Computed properties of PtGe4STe4 (Cm)

PtGe4STe4 was modelled from SnGe4STe4 (R3m; itself made from SnGe4SeTe4 by substitution) by replacing Sn by Pt.

The geometry is from rVV10 (420 eV cutoff) under symmetry constraints.

Computing times, on virtual CPUs of a shared Intel Xeon (Granite Rapids) server
Method | k-points | One run
rVV10 | 9×9×2 | 5.1 min on 2 CPUs
r2SCAN | 9×9×2 | 2.5 min on 2 CPUs
One run is the wall time to compute the 10-atom cell from scratch, at fixed geometry with those k-points, plus any analysis of its bands, orbitals and charges, which differs between methods.

The density of states is a broadened average over interpolated bands, and can be 20% or more from the value at the Fermi level itself. The orbitals' densities at the program's own Fermi level add up to more than the rVV10 density of states. Two such values in three are over 10% too low, and some by half. The formation energy's elemental references include the S8 molecule. The geometry comes from the rVV10 functional, which tends to make lattice constants too large, by up to about 3%.

data_PtGe4STe4
_symmetry_space_group_name_H-M 'Cm'
_symmetry_Int_Tables_number 8
_cell_length_a 7.978
_cell_length_b 4.064
_cell_length_c 16.833
_cell_angle_alpha 90
_cell_angle_beta 100.86
_cell_angle_gamma 90
loop_
_atom_site_label
_atom_site_fract_x
_atom_site_fract_y
_atom_site_fract_z
S1 0.0564 0 0.2926
Ge1 0.8281 0 0.3645
Ge2 0.1661 0 0.5851
Ge3 0.5666 0 0.8031
Ge4 0.9958 0 0.0177
Pt1 0.4306 0 0.2147
Te1 0.4551 0 0.4882
Te2 0.9003 0 0.7001
Te3 0.3342 0 0.916
Te4 0.7702 0 0.1285

Method | Formation energy (eV/atom) | Volume per atom (Å³) | Density of states at E_F (states/eV per atom)
rVV10 | −0.121 | 26.80 | 0.10

It has no band gap in rVV10.